Hexagonal CuSc4C2S from first principles

CuSc4C2S was modelled from MgSc4C2S (P-6m2) by replacing Mg by Cu.

Method
PBEsol: plane-wave DFT, gave the structure
HSE06: hybrid DFT, at the PBEsol geometry
PET-OMat-S: machine-learned potential, relaxed for itself
r2SCAN: meta-GGA DFT, relaxed for itself

Computing times, on virtual CPUs of a shared AMD EPYC server
Method | k-points | One run
PBEsol | 12×12×3 | 28 s on 1 CPU
r2SCAN | 12×12×3 | 40 s on 1 CPU
HSE06 | 10×10×3 | 64 s on 4 CPUs
PET-OMat-S | n/a | under 1 s on 1 CPU
One run is the wall time to compute the 8-atom cell from scratch, at fixed geometry with those k-points, plus any analysis of its bands, orbitals and charges, which differs between methods.

The formation energy's elemental references include diamond-cubic C and the S8 molecule. HSE06 tends to make a metal's bands too wide and its moments too large, so a GGA is often nearer to measurement. The density of states is a broadened average over interpolated bands, and can be 20% or more from the value at the Fermi level itself.

Properties
Property | PBEsol | HSE06 | PET-OMat-S | r2SCAN
Formation energy (eV/atom) | −0.852 | n/a | −0.826 | −0.987
Volume per atom (Å³) | 15.16 | n/a | 15.72 | 15.57
Bulk modulus (GPa) | 113 | n/a | 97 | n/a
Density of states at E_F (states/eV per atom) | 0.47 | 0.32 | n/a | 0.44
Shear modulus (GPa) | 57 | n/a | 49 | n/a
Debye temperature from elasticity (K) | 501 | n/a | 466 | n/a
Highest phonon at Γ (cm⁻¹) | 540 | n/a | 496 | n/a

It has no band gap in PBEsol, and the states at the Fermi level are mainly Sc d. It has none in HSE06 either.

Stability
At 0 K, PBEsol finds an imaginary vibration in a supercell of 256 atoms, which may only come from too few k-points.

Structure
The crystal is hexagonal (P-6m2). Its primitive cell in extended XYZ format, in Å:
8
Lattice="3.3831 0 0 -1.6916 2.9299 0 0 0 12.2329" pbc="T T T"
C 1.692 0.977 3.136
C 1.692 0.977 9.097
Cu 0 0 0
S 0 1.953 6.116
Sc 0 0 4.384
Sc 0 0 7.848
Sc 0 1.953 1.975
Sc 0 1.953 10.258